Relaxed structures: NbWS2Te2

Biaxial strain was applied to a sheet of NbWS2Te2 in its plane. Positive strain is tensile. Only the atoms relaxed in the strained cells.

A sheet of NbWS2Te2, relaxed in r2SCAN (VASP):
6
Lattice="0 3.4642 0 -6.0078 0 0 0 0 16.4138" pbc="T T F"
S -4.972 1.732 6.533
S -2.05 0 6.572
Nb -5.968 0 7.933
W -3.035 1.732 7.968
Te -2.018 0 9.833
Te -4.986 1.732 9.892

A sheet of NbWS2Te2, -1% biaxial strain in its plane, relaxed in r2SCAN (VASP):
6
Lattice="0 3.4304 0 -5.951 0 0 0 0 16.4138" pbc="T T F"
S -4.928 1.715 6.516
S -2.026 0 6.561
Nb -5.909 0 7.936
W -3.011 1.715 7.968
Te -1.998 0 9.843
Te -4.94 1.715 9.907

A sheet of NbWS2Te2, -1% biaxial strain in its plane, relaxed in PBEsol (GPAW):
6
Lattice="0 3.3751 0 -5.8565 0 0 0 0 16.4138" pbc="T T F"
S -4.854 1.688 6.507
S -1.99 0 6.552
Nb -5.824 0 7.938
W -2.956 1.688 7.965
Te -1.965 0 9.856
Te -4.862 1.688 9.913

A sheet of NbWS2Te2, -0.5% biaxial strain in its plane, relaxed in r2SCAN (VASP):
6
Lattice="0 3.4478 0 -5.9811 0 0 0 0 16.4138" pbc="T T F"
S -4.951 1.724 6.525
S -2.039 0 6.567
Nb -5.941 0 7.934
W -3.023 1.724 7.968
Te -2.009 0 9.838
Te -4.965 1.724 9.899

A sheet of NbWS2Te2, -0.5% biaxial strain in its plane, relaxed in PBEsol (GPAW):
6
Lattice="0 3.3921 0 -5.8861 0 0 0 0 16.4138" pbc="T T F"
S -4.877 1.696 6.517
S -2.002 0 6.559
Nb -5.854 0 7.936
W -2.969 1.696 7.965
Te -1.975 0 9.85
Te -4.886 1.696 9.904

A sheet of NbWS2Te2, +0.5% biaxial strain in its plane, relaxed in r2SCAN (VASP):
6
Lattice="0 3.4824 0 -6.0412 0 0 0 0 16.4138" pbc="T T F"
S -4.997 1.741 6.542
S -2.064 0 6.579
Nb -6.004 0 7.931
W -3.05 1.741 7.969
Te -2.03 0 9.828
Te -5.014 1.741 9.883

A sheet of NbWS2Te2, +0.5% biaxial strain in its plane, relaxed in PBEsol (GPAW):
6
Lattice="0 3.4262 0 -5.9452 0 0 0 0 16.4138" pbc="T T F"
S -4.922 1.713 6.534
S -2.026 0 6.572
Nb -5.915 0 7.933
W -2.997 1.713 7.965
Te -1.996 0 9.839
Te -4.934 1.713 9.888

A sheet of NbWS2Te2, +1% biaxial strain in its plane, relaxed in r2SCAN (VASP):
6
Lattice="0 3.4997 0 -6.0712 0 0 0 0 16.4138" pbc="T T F"
S -5.02 1.75 6.55
S -2.075 0 6.585
Nb -6.035 0 7.93
W -3.064 1.75 7.969
Te -2.041 0 9.823
Te -5.038 1.75 9.875

A sheet of NbWS2Te2, +1% biaxial strain in its plane, relaxed in PBEsol (GPAW):
6
Lattice="0 3.4432 0 -5.9748 0 0 0 0 16.4138" pbc="T T F"
S -4.945 1.722 6.543
S -2.038 0 6.578
Nb -5.946 0 7.932
W -3.01 1.722 7.965
Te -2.007 0 9.833
Te -4.958 1.722 9.88
